Crystal record: CdZn3S3Te (R3m)

The starting structure is that of CdZn3S4 (P-43m), with 1/4 of the S replaced by Te in one ordered arrangement.

Method
PBEsol: plane-wave DFT (VASP), gave the structure
HSE06: hybrid DFT (VASP), at the PBEsol geometry
PET-OMat-S: machine-learned potential, relaxed for itself

Computing times, on virtual CPUs of a shared Intel Xeon server
Method | k-points | One run
PBEsol (VASP) | 7×7×7 | not given
r2SCAN (GPAW) | 7×7×7 | 6 min on 8 CPUs
HSE06 (VASP) | 4×4×4 | not given
HSEsol (VASP) | 4×4×4 | not given
PET-OMat-S | n/a | under 1 s on 1 CPU
One run is the wall time to compute the 8-atom cell from scratch, at fixed geometry with those k-points, plus any analysis of its bands, orbitals and charges, which differs between methods.

Spin-orbit coupling is left out of the properties listed below, though the crystal holds Te. The formation energy's elemental references include the S8 molecule.

Structure
The crystal is trigonal (R3m). Its primitive cell in POSCAR format:
CdZn3S3Te
1.0
4.0106 2.3155 3.2433
-4.0106 2.3155 3.2433
0 -4.631 3.2433
S Zn Cd Te
3 3 1 1
Direct
0.2608 0.2608 0.7349
0.7349 0.2608 0.2608
0.2608 0.7349 0.2608
0.0158 0.4857 0.4857
0.4857 0.4857 0.0158
0.4857 0.0158 0.4857
0.0168 0.0168 0.0168
0.7394 0.7394 0.7394

Properties
Property | Method and value
Band gap (eV) | PBEsol gives 0.94, HSE06 gives 2.03
Formation energy (eV/atom) | PBEsol gives −0.616, PET-OMat-S gives −0.643
Volume per atom (Å³) | PBEsol gives 22.59, PET-OMat-S gives 23.84
Bulk modulus (GPa) | PBEsol gives 65, PET-OMat-S gives 56
Shear modulus (GPa) | PBEsol gives 26, PET-OMat-S gives 25
Debye temperature from elasticity (K) | PBEsol gives 271, PET-OMat-S gives 268

In PBEsol the gap is direct; the valence edge is mainly S p and Te p; the conduction edge is mainly S s and Zn s.

Stability
At 0 K, PBEsol finds no imaginary vibration at the zone centre.